Crystal record: TiV3Mn4B4 (Amm2)

This crystal was built from NbMnB (Fmmm; itself made from W2B by substitution) by replacing Nb by V, then replacing 25% of the V by Ti in an ordered pattern.

Method
Structure relaxed by PBEsol in a DFT program. Relaxed separately: the machine-learned potential SevenNet-l3i5.

Computing times, on virtual CPUs of a shared Intel Xeon (Granite Rapids) server
Method | k-points | One run
PBEsol | 7×6×6 | 1.9 min on 4 CPUs
SevenNet-l3i5 | n/a | under 1 s on 1 CPU
One run is the wall time to compute the 12-atom cell from scratch, at fixed geometry with those k-points, plus any analysis of its bands, orbitals and charges, which differs between methods.

A machine-learned potential finds that this structure, once disturbed, distorts and gains at least 9 meV per atom. The formation energy's elemental references include antiferromagnetic fcc Mn. Bulk TiV3Mn4B4 was computed with parallel spins. At its relaxed geometry under PBEsol, the lower of two antiparallel starts ends within 15 meV per magnetic atom, so the true order is left open.

Structure
{"space_group": "Amm2 (No. 38)", "abc_angstrom": [4.323, 7.415, 7.134], "angles": [90, 90, 90], "sites": [["B", "8f", 0.2347, 0.2524, 0.2481], ["Mn", "4e", 0.5, 0.1691, 0.0011], ["Mn", "4d", 0, 0.1687, 0.4978], ["Ti", "2b", 0.5, 0, 0.3376], ["V", "2a", 0, 0, 0.8363], ["V", "2b", 0.5, 0, 0.6754], ["V", "2a", 0, 0, 0.1606]]}

Properties
Formation energy (eV/atom): PBEsol gives −0.525, SevenNet-l3i5 gives −0.527
Spin moment per atom (μB): PBEsol gives 0.11
Volume per atom (Å³): PBEsol gives 9.53, SevenNet-l3i5 gives 9.72
Bulk modulus (GPa): SevenNet-l3i5 gives 261

It has no band gap in PBEsol, and the states at the Fermi level are mainly Mn d and V d.

Stability
At 0 K, SevenNet-l3i5 finds no imaginary vibration at the zone centre.